Relaxed structures: FeGa2Te4

Biaxial strain was applied to FeGa2Te4 in the (001) plane. Positive strain is tensile. Indices refer to the conventional cell of the ordered crystal (P-42m). The atoms and the rest of the lattice relaxed, so that the only stress is the imposed one.

FeGa2Te4 (P-42m), spin-polarized, relaxed in PBE (VASP):
{"group": "P-42m", "cell": {"a": 5.975, "c": 6.095}, "sites": [["Fe", "1a", 0, 0, 0], ["Ga", "2f", 0, 0.5, 0.5], ["Te", "4n", 0.2596, 0.2596, 0.7717]]}

FeGa2Te4 (P-42m), -1% biaxial strain in the (001) plane, spin-polarized, relaxed in PBE (VASP):
{"group": "P-42m", "cell": {"a": 5.915, "c": 6.154}, "sites": [["Fe", "1a", 0, 0, 0], ["Ga", "2f", 0, 0.5, 0.5], ["Te", "4n", 0.2606, 0.2606, 0.771]]}

FeGa2Te4 (P-42m), +1% biaxial strain in the (001) plane, spin-polarized, relaxed in PBE (VASP):
{"group": "P-42m", "cell": {"a": 6.034, "c": 6.034}, "sites": [["Fe", "1a", 0, 0, 0], ["Ga", "2f", 0, 0.5, 0.5], ["Te", "4n", 0.2586, 0.2586, 0.7725]]}

FeGa2Te4 (P-42m), +2% biaxial strain in the (001) plane, spin-polarized, relaxed in PBE (VASP):
{"group": "P-42m", "cell": {"a": 6.094, "c": 5.973}, "sites": [["Fe", "1a", 0, 0, 0], ["Ga", "2f", 0, 0.5, 0.5], ["Te", "4n", 0.2575, 0.2575, 0.7733]]}

FeGa2Te4 (P-42m), +2% biaxial strain in the (001) plane, other dimensions held, spin-polarized, relaxed in PBE (VASP):
{"group": "P-42m", "cell": {"a": 6.094, "c": 6.095}, "sites": [["Fe", "1a", 0, 0, 0], ["Ga", "2f", 0, 0.5, 0.5], ["Te", "4n", 0.2561, 0.2561, 0.77]]}
